Crystal record: Pb2AlSbO6 (P4/mmm)

This crystal was derived from Pb2GaNbO6 (P4/mmm; itself made from PbTiO3 by substitution) by replacing Nb by V, then replacing V by Sb, then replacing Ga by Al.

Quantum ESPRESSO relaxed the cell in PBEsol, with PseudoDojo 0.4.1 norm-conserving PBEsol pseudopotentials, cutoffs of 80 Ry for the orbitals and 320 Ry for the density, and Gaussian smearing of 0.02 eV. That geometry also served for the hybrid HSE06@PBE (GPAW). A copy was also relaxed with the machine-learned potential MACE-MPA-0.

Computing times, on virtual CPUs of a shared server
Method | k-points | One run
PBEsol (Quantum ESPRESSO) | 7×7×3 | 2.6 min on 2 CPUs
r2SCAN (VASP) | 7×7×3 | not given
HSE06@PBE (GPAW) | 4×4×2 | not given
MACE-MPA-0 | n/a | under 1 s on 1 CPU
One run is the wall time to compute the 10-atom cell from scratch, at fixed geometry with those k-points, plus any analysis of its bands, orbitals and charges, which differs between methods.

A machine-learned potential finds that this structure, once disturbed, distorts and gains at least 7 meV per atom. Spin-orbit coupling is left out of the properties listed below, though the crystal holds Pb.

{"space_group": "P4/mmm (No. 123)", "abc_angstrom": [3.928, 3.928, 7.85], "angles": [90, 90, 90], "sites": [["O", "2f", 0, 0.5, 0], ["O", "2h", 0.5, 0.5, 0.252], ["O", "2e", 0, 0.5, 0.5], ["Al", "1d", 0.5, 0.5, 0.5], ["Sb", "1c", 0.5, 0.5, 0], ["Pb", "2g", 0, 0, 0.282]]}

At 0 K, PBEsol in the program VASP finds no imaginary vibration at the zone centre, though MACE-MPA-0 finds it unstable, with imaginary vibration at the zone centre (down to 26i cm⁻¹).

Method | Band gap (eV) | Formation energy (eV/atom) | Volume per atom (Å³) | Bulk modulus (GPa)
PBEsol | 0.99 | −1.679 | 12.11 | n/a
HSE06@PBE | 2.23 | n/a | n/a | n/a
MACE-MPA-0 | n/a | −1.773 | 12.70 | 145

In PBEsol the gap is direct; the valence edge is mainly O p and Pb s; the conduction edge is mainly Sb s and O p. Local-orbital PBE in the program CP2K disagrees on the band gap, giving 0.20 eV.